Relaxed structures: W2Mo2SSe7

In W2Mo2SSe7, one Se atom in 14 (site 7 of 7) was replaced by P or I. All runs used one cell of 24 atoms, in which the atoms and the lattice relaxed.

P substituting for Se (site 7 of 7) in W2Mo2SSe7 (Cm), 1 in 14, relaxed in PBE+D3(BJ):
24
Lattice="5.6513 3.2646 0.0225 5.6513 -3.2646 0.0222 2.7721 1.6317 -12.4702" pbc="T T T"
Se 9.418 -0.016 -11.084
Se 9.417 3.281 -11.083
S 6.576 1.632 -10.927
S 12.234 1.632 -10.902
W 7.503 0.001 -9.409
W 4.713 1.632 -9.406
W 10.36 1.632 -9.399
W 7.503 3.263 -9.408
Se 6.572 -1.632 -7.699
Se 3.742 -0.003 -7.737
Se 9.392 0.003 -7.714
Se 6.579 1.632 -7.692
Se 7.515 -0.001 -4.705
Se 4.671 1.639 -4.719
Se 10.323 1.625 -4.696
Se 7.503 3.264 -4.731
Mo 6.563 -1.65 -3.034
Mo 3.709 0 -3.042
Mo 9.386 -0.001 -3.02
Mo 6.562 1.648 -3.034
P 1.835 -0.001 -1.542
Se 4.665 -1.628 -1.373
Se 7.49 0 -1.375
Se 4.665 1.627 -1.373

I substituting for Se (site 7 of 7) in W2Mo2SSe7 (Cm), 1 in 14, relaxed in PBE+D3(BJ):
24
Lattice="5.6593 3.2681 -0.0246 5.66 -3.2694 -0.0253 2.8835 1.6329 -12.8621" pbc="T T T"
Se 9.433 0.009 -11.376
Se 9.432 3.257 -11.376
S 6.616 1.633 -11.202
S 12.271 1.632 -11.234
W 7.537 -0.004 -9.683
W 4.75 1.632 -9.677
W 10.416 1.634 -9.693
W 7.538 3.27 -9.682
Se 6.629 -1.636 -7.961
Se 3.792 0 -7.988
Se 9.452 -0.003 -8.016
Se 6.625 1.633 -7.966
Se 7.574 -0.001 -4.98
Se 4.751 1.631 -4.968
Se 10.409 1.635 -4.997
Se 7.578 3.269 -4.934
Mo 6.62 -1.603 -3.29
Mo 3.851 -0.005 -3.28
Mo 9.472 0.002 -3.298
Mo 6.626 1.603 -3.288
Se 4.758 -1.642 -1.581
Se 7.6 -0.002 -1.597
Se 4.758 1.638 -1.587
I 1.946 -0.002 -1.292
